Relaxed structures: ScInN2

A uniaxial stress strained ScInN2 along [001]. Positive strain is tensile. Indices refer to the conventional cell of the ordered crystal (C2/m). On the cubic axes of the simpler crystal in which Sc and In aren't told apart, [001] is of the type <211>. The atoms and the rest of the lattice relaxed, so that the only stress is the imposed one.

ScInN2 (C2/m), -0.8% uniaxial strain along [001], relaxed in PBE (VASP):
{"group": "C2/m", "cell": {"a": 16.937, "b": 3.273, "c": 5.61, "beta": 108.74}, "sites": [["In", "2b", 0, 0.5, 0], ["In", "4i", 0.1674, 0.5, 0.8295], ["N", "4i", 0.0825, 0.5, 0.416], ["N", "4i", 0.0841, 0, 0.9155], ["N", "4i", 0.2472, 0.5, 0.2617], ["Sc", "2c", 0, 0, 0.5], ["Sc", "4i", 0.1661, 0, 0.331]]}

ScInN2 (C2/m), +0.8% uniaxial strain along [001], relaxed in PBE (VASP):
{"group": "C2/m", "cell": {"a": 16.884, "b": 3.258, "c": 5.701, "beta": 108.76}, "sites": [["In", "2b", 0, 0.5, 0], ["In", "4i", 0.1675, 0.5, 0.8283], ["N", "4i", 0.0823, 0.5, 0.4153], ["N", "4i", 0.0844, 0, 0.9153], ["N", "4i", 0.2475, 0.5, 0.2626], ["Sc", "2c", 0, 0, 0.5], ["Sc", "4i", 0.1661, 0, 0.3305]]}

ScInN2 (C2/m), +1.6% uniaxial strain along [001], relaxed in PBE (VASP):
{"group": "C2/m", "cell": {"a": 16.855, "b": 3.251, "c": 5.746, "beta": 108.74}, "sites": [["In", "2b", 0, 0.5, 0], ["In", "4i", 0.1675, 0.5, 0.8276], ["N", "4i", 0.0822, 0.5, 0.415], ["N", "4i", 0.0845, 0, 0.9153], ["N", "4i", 0.2477, 0.5, 0.2632], ["Sc", "2c", 0, 0, 0.5], ["Sc", "4i", 0.166, 0, 0.3303]]}

ScInN2 (C2/m), +1.6% uniaxial strain along [001], other dimensions held, relaxed in PBE (VASP):
{"group": "C2/m", "cell": {"a": 16.938, "b": 3.265, "c": 5.746, "beta": 109.04}, "sites": [["In", "2b", 0, 0.5, 0], ["In", "4i", 0.1675, 0.5, 0.8281], ["N", "4i", 0.0823, 0.5, 0.4152], ["N", "4i", 0.0844, 0, 0.9153], ["N", "4i", 0.2476, 0.5, 0.2629], ["Sc", "2c", 0, 0, 0.5], ["Sc", "4i", 0.166, 0, 0.3305]]}
